Relaxed structures: Mo3ReS8

In Mo3ReS8, one Mo atom in 6 (site 3 of 3) was replaced by Cr or In. All runs used one cell of 24 atoms, in which the atoms and the lattice relaxed.

Cr substituting for Mo (site 3 of 3) in Mo3ReS8 (Pmm2), 1 in 6, relaxed in PBE+D3(BJ) (VASP) (doubtful):
{"group": "Amm2", "cell": {"a": 12.033, "b": 6.231, "c": 10.846}, "sites": [["Cr", "2a", 0, 0, 0.3325], ["Mo", "2a", 0, 0, 0.8316], ["Mo", "4d", 0, 0.2489, 0.583], ["Mo", "4e", 0.5, 0.2498, 0.9087], ["Re", "2b", 0.5, 0, 0.1758], ["Re", "2b", 0.5, 0, 0.6765], ["S", "4c", 0.127, 0, 0.1716], ["S", "4c", 0.1315, 0, 0.6659], ["S", "4c", 0.3638, 0, 0.8349], ["S", "4c", 0.3644, 0, 0.3343], ["S", "8f", 0.1268, 0.2418, 0.4133], ["S", "8f", 0.373, 0.2499, 0.5834]]}

In substituting for Mo (site 3 of 3) in Mo3ReS8 (Pmm2), 1 in 6, relaxed in PBE+D3(BJ) (VASP):
{"group": "Amm2", "cell": {"a": 11.703, "b": 6.496, "c": 11.14}, "sites": [["In", "2a", 0, 0, 0.6655], ["Mo", "2a", 0, 0, 0.1653], ["Mo", "4d", 0, 0.2467, 0.9179], ["Mo", "4e", 0.5, 0.25, 0.5859], ["Re", "2b", 0.5, 0, 0.3313], ["Re", "2b", 0.5, 0, 0.8307], ["S", "4c", 0.1291, 0, 0.3345], ["S", "4c", 0.1364, 0, 0.8429], ["S", "4c", 0.3683, 0, 0.1674], ["S", "4c", 0.3684, 0, 0.6673], ["S", "8f", 0.1367, 0.2346, 0.079], ["S", "8f", 0.3719, 0.2496, 0.9149]]}
